Relaxed structures: Tc2P3

The outermost plane of P on both faces of a (100) film of Tc2P3 was replaced by As or Sb. The film has 20 atoms in its cell. They relaxed, at the in-plane lattice that an earlier step gave it.

A (100) film of Tc2P3, about 10 Å thick, relaxed in PBEsol:
20
Lattice="3.0691 0 0 0 8.928 0 0 0 21.4459" pbc="T T F"
P 0 6.872 6.351
P 1.535 0.419 6.51
P 1.535 3.937 6.955
Tc 0 2.197 7.215
Tc 1.535 6.067 8.085
Tc 0 8.384 8.172
Tc 1.535 3.306 9.322
P 0 1.468 9.509
P 0 5.101 9.696
P 1.535 7.721 9.805
P 1.535 3.33 11.641
P 0 5.95 11.75
P 0 0.655 11.937
Tc 1.535 7.745 12.124
Tc 0 2.667 13.274
Tc 1.535 4.984 13.361
Tc 0 8.854 14.231
P 1.535 7.115 14.491
P 1.535 1.704 14.936
P 0 4.179 15.095

A (100) film of Tc2P3, about 10 Å thick, relaxed in r2SCAN:
20
Lattice="3.0691 0 0 0 8.928 0 0 0 21.4459" pbc="T T F"
P 0 6.826 6.334
P 1.535 0.444 6.467
P 1.535 3.929 6.946
Tc 0 2.203 7.203
Tc 1.535 6.063 8.073
Tc 0 8.379 8.135
Tc 1.535 3.308 9.334
P 0 1.469 9.495
P 0 5.094 9.703
P 1.535 7.734 9.771
P 1.535 3.318 11.675
P 0 5.957 11.743
P 0 0.654 11.951
Tc 1.535 7.743 12.112
Tc 0 2.672 13.311
Tc 1.535 4.988 13.373
Tc 0 8.848 14.243
P 1.535 7.122 14.5
P 1.535 1.679 14.979
P 0 4.225 15.112

A (100) film of Tc2P3, about 10 Å thick, with As for the outermost P, relaxed in PBEsol:
20
Lattice="3.0691 0 0 0 8.928 0 0 0 21.745" pbc="T T F"
As 1.535 0.409 6.381
As 0 6.746 6.364
P 1.535 3.923 7.117
Tc 0 2.225 7.411
Tc 1.535 6.05 8.262
Tc 0 8.369 8.281
Tc 1.535 3.298 9.501
P 0 1.451 9.658
P 0 5.095 9.856
P 1.535 7.75 9.914
P 1.535 3.301 11.831
P 0 5.957 11.889
P 0 0.672 12.087
Tc 1.535 7.753 12.244
Tc 0 2.682 13.464
Tc 1.535 5.001 13.483
Tc 0 8.826 14.334
P 1.535 7.129 14.628
As 1.535 1.714 15.364
As 0 4.305 15.381

A (100) film of Tc2P3, about 10 Å thick, with As for the outermost P, relaxed in r2SCAN:
20
Lattice="3.0691 0 0 0 8.928 0 0 0 21.745" pbc="T T F"
As 1.535 0.434 6.307
As 0 6.724 6.346
P 1.535 3.903 7.103
Tc 0 2.222 7.403
Tc 1.535 6.04 8.242
Tc 0 8.368 8.246
Tc 1.535 3.303 9.513
P 0 1.461 9.643
P 0 5.092 9.86
P 1.535 7.755 9.876
P 1.535 3.296 11.869
P 0 5.959 11.885
P 0 0.662 12.102
Tc 1.535 7.748 12.232
Tc 0 2.683 13.499
Tc 1.535 5.011 13.503
Tc 0 8.829 14.342
P 1.535 7.148 14.642
As 1.535 1.689 15.438
As 0 4.327 15.399

A (100) film of Tc2P3, about 10 Å thick, with Sb for the outermost P, relaxed in PBEsol:
20
Lattice="3.0691 0 0 0 8.928 0 0 0 21.745" pbc="T T F"
Sb 1.535 0.538 5.93
Sb 0 6.617 6.133
P 1.535 3.896 7.112
Tc 0 2.23 7.452
Tc 1.535 5.992 8.301
Tc 0 8.388 8.251
Tc 1.535 3.284 9.524
P 0 1.432 9.641
P 0 5.099 9.859
P 1.535 7.772 9.856
P 1.535 3.279 11.889
P 0 5.952 11.886
P 0 0.691 12.104
Tc 1.535 7.767 12.221
Tc 1.535 5.059 13.444
Tc 0 2.663 13.494
Tc 0 8.821 14.293
P 1.535 7.155 14.633
Sb 0 4.434 15.612
Sb 1.535 1.585 15.815

A (100) film of Tc2P3, about 10 Å thick, with Sb for the outermost P, relaxed in r2SCAN:
20
Lattice="3.0691 0 0 0 8.928 0 0 0 21.745" pbc="T T F"
Sb 1.535 0.573 5.85
Sb 0 6.635 6.107
P 1.535 3.891 7.098
Tc 0 2.23 7.417
Tc 0 8.393 8.237
Tc 1.535 5.987 8.285
Tc 1.535 3.285 9.52
P 0 1.448 9.606
P 1.535 7.774 9.831
P 0 5.104 9.856
P 1.535 3.278 11.914
P 0 5.947 11.889
P 0 0.675 12.139
Tc 1.535 7.766 12.225
Tc 0 2.658 13.508
Tc 1.535 5.064 13.46
Tc 0 8.821 14.328
P 1.535 7.16 14.647
Sb 0 4.416 15.638
Sb 1.535 1.551 15.895
